Trigonal Co2Ru3Mo3 from first principles

Co2Ru3Mo3 was derived from W5Mo3 (R32; itself made from W by substitution) by replacing W by Co, then replacing 60% of the Co by Ru in an ordered pattern.

Method
Structure relaxed by r2SCAN in the program VASP. Relaxed separately: PBEsol (VASP) and the machine-learned potential SevenNet-0.

Computing times, on virtual CPUs of a shared Intel Xeon server
Method | k-points | One run
r2SCAN (VASP) | 8×8×8 | not given
r2SCAN (GPAW) | 8×8×8 | 4.2 min on 8 CPUs
PBEsol (VASP) | 8×8×8 | not given
rSCAN (Quantum ESPRESSO) | 8×8×8 | not given
SevenNet-0 | n/a | under 1 s on 1 CPU
One run is the wall time to compute the 8-atom cell from scratch, at fixed geometry with those k-points, plus any analysis of its bands, orbitals and charges, which differs between methods.

The properties listed below are for a state with no moment on Co.

Structure
The crystal is trigonal (R32). Its primitive cell in extended XYZ format, in Å:
8
Lattice="3.3447 1.931 2.8067 -3.3447 1.931 2.8067 0 -3.8621 2.8067" pbc="T T T"
Mo -0.839 1.454 4.21
Mo 1.679 0 4.21
Mo -0.839 -1.454 4.21
Ru -2.534 0.527 2.807
Ru 1.723 1.931 2.807
Ru 0.811 -2.458 2.807
Co 0 0 6.367
Co 0 0 2.053

Stability
At 0 K, SevenNet-0 finds no imaginary vibration in a supercell of 64 atoms. In r2SCAN it is unstable against its elements.

Properties
Method | Formation energy (eV/atom) | Volume per atom (Å³) | Bulk modulus (GPa)
r2SCAN | 0.148 | 13.60 | n/a
PBEsol | 0.075 | 13.37 | n/a
SevenNet-0 | −0.054 | 13.85 | 260

It has no band gap in r2SCAN.